Crystal record: Hf5CP3N (Cm)

Hf5CP3N was modelled from Hf5CN4 (I4/m; itself made from HfN by substitution) by replacing 75% of the N by P in an ordered pattern.

VASP relaxed the cell in r2SCAN, with PBE PAW potentials (C, N, P, Hf_pv), a 520 eV cutoff, Gaussian smearing of 0.1 eV. A copy was also relaxed with PBE (VASP) and the machine-learned potential PET-OMat-S.

Computing times, on virtual CPUs of a shared server
Method | k-points | One run
r2SCAN (VASP) | 8×8×8 | not given
r2SCAN (GPAW) | 8×8×8 | 35 min on 8 CPUs
PBE (VASP) | 8×8×8 | not given
LAK (VASP) | 8×8×8 | not given
PET-OMat-S | n/a | under 1 s on 1 CPU
One run is the wall time to compute the 10-atom cell from scratch, at fixed geometry with those k-points, plus any analysis of its bands, orbitals and charges, which differs between methods.

The formation energy's elemental references include diamond-cubic C and orthorhombic P. The density of states is a broadened average over interpolated bands, and can be 20% or more from the value at the Fermi level itself.

The crystal is monoclinic, Cm (No. 8), with a = 10.918 Å, b = 5.012 Å, c = 7.904 Å, β = 133.4°. Its sites are C 2a (0.5020, 0, 0.006); P 2a (0.0876, 0, 0.792), 2a (0.7015, 0, 0.597), 2a (0.3076, 0, 0.404); N 2a (0.8843, 0, 0.176); Hf 2a (0.7771, 0, 0.335), 2a (0.4039, 0, 0.182), 2a (0.9928, 0, 0.023), 2a (0.6060, 0, 0.833), 2a (0.2372, 0, 0.652).

Property | Method and value
Formation energy (eV/atom) | r2SCAN gives −1.295, PBE gives −1.153, PET-OMat-S gives −1.167
Volume per atom (Å³) | r2SCAN gives 15.72, PBE gives 15.86, PET-OMat-S gives 15.87
Density of states within 0.4 eV of E_F (states/eV per atom) | r2SCAN gives 0.31, PBE gives 0.34

It has no band gap in r2SCAN, and the states at the Fermi level are mainly Hf d.

At 0 K, PET-OMat-S finds a vibration that is very soft or unstable. Its r2SCAN energy of mixing from Hf5CN4 and Hf5CP4 in the I4/m structure is +130 meV/atom.